Crystal record: HoFe5Al7 (Imm2)

The starting structure is Materials Project mp-1223779.

Method
VASP relaxed the atoms and the lattice in PBE, with PBE PAW potentials (Al, Fe_pv, Ho_3), a 520 eV cutoff, Gaussian smearing of 0.1 eV and 6×6×6 k-points along the computed cell's own vectors. The spins are collinear and spin–orbit coupling is left out, so no moment has an orbital part. An atom's moment is the part within a sphere round it, so the atoms' moments needn't add up to the cell's. In a test, such moments on V to Ni lay typically 0.2 to 0.4 μB from measured ordered moments. In a test, a search of spin orders like the one below ended with antiparallel spins for three in four known antiferromagnets, and with parallel ones for seven in eight ferromagnets.

Computing times, on virtual CPUs of a shared server
Method | k-points | Work | Runs | Total CPU time
PBE (VASP) | 6×6×6 | 1 cell of 13 atoms, relaxed | 6 | 9.3 h
A total includes any relaxation, mostly from another method's geometry, and further runs for band edges, spin states, other properties or references, whose cells and meshes can differ.

The 4f electrons of Ho are frozen in the core, as in Ho³⁺, so no computed moment includes theirs. By Hund's rules the free ion has 10 μB, from spin and orbit together, and a crystal's field can lower that. The PBE formation energy is against the pure elements, each relaxed by the same method, and has no fitted corrections. In a test on known compounds, such values lay typically 0.05 eV per atom from measured enthalpies, and over 0.18 in one case of ten. It doesn't show whether the crystal is stable against other compounds.

Structure
The crystal is orthorhombic (Imm2). Its 13-atom cell in JSON:
{"lattice_angstrom": [[-2.5047, 4.3222, 4.3172], [2.5047, -4.3222, 4.3172], [2.5047, 4.3222, -4.3172]], "species": ["Al", "Al", "Al", "Al", "Al", "Al", "Al", "Fe", "Fe", "Fe", "Fe", "Fe", "Ho"], "fractional": [[0.3399, 0.3399, 0.0], [0.6601, 0.6601, 0.0], [0.3504, 0.0083, 0.3421], [0.6662, 0.0083, 0.6579], [0.2266, 0.7266, 0.5], [0.7858, 0.4956, 0.2902], [0.2055, 0.4956, 0.7098], [0.0015, 0.9996, 0.4982], [0.0015, 0.5033, 0.0019], [0.5014, 0.9996, 0.9981], [0.5014, 0.5033, 0.5018], [0.7651, 0.2651, 0.5], [0.9945, 0.9945, 0.0]]}

Spin moments in μB, without the 4f electrons of Ho, in the same order of atoms:
PBE: −0.02 −0.02 −0.02 −0.02 −0.02 −0.03 −0.03 1.69 1.69 1.69 1.69 2.21 −0.18

Results
Net spin moment of the 13-atom cell, without the 4f electrons of Ho: PBE gives 8.36 μB
Formation energy: PBE gives −0.398 eV/atom
Volume: PBE gives 14.38 Å³ per atom

In PBE the state given has parallel spins, and no gap or one of under 0.1 eV. Its spins started with sizes of 3 μB on Fe. The crystal was first relaxed from a start with parallel spins, and two other patterns of signs were then tried at that geometry. The first state is the one given. The nearest other had antiparallel spins that cancel, and lay 3 meV per atom of Fe above it. So small a difference leaves the true order open. The relaxation kept the symmetry of the atoms and their starting spins. Any distortions of under 0.02 Å were then averaged out.

Experiment
The measured saturation moment per atom is 0.1538 μB at 2 K (Gorbunov et al., 2014; on samples of about this composition whose sites are disordered; it includes the orbital moment).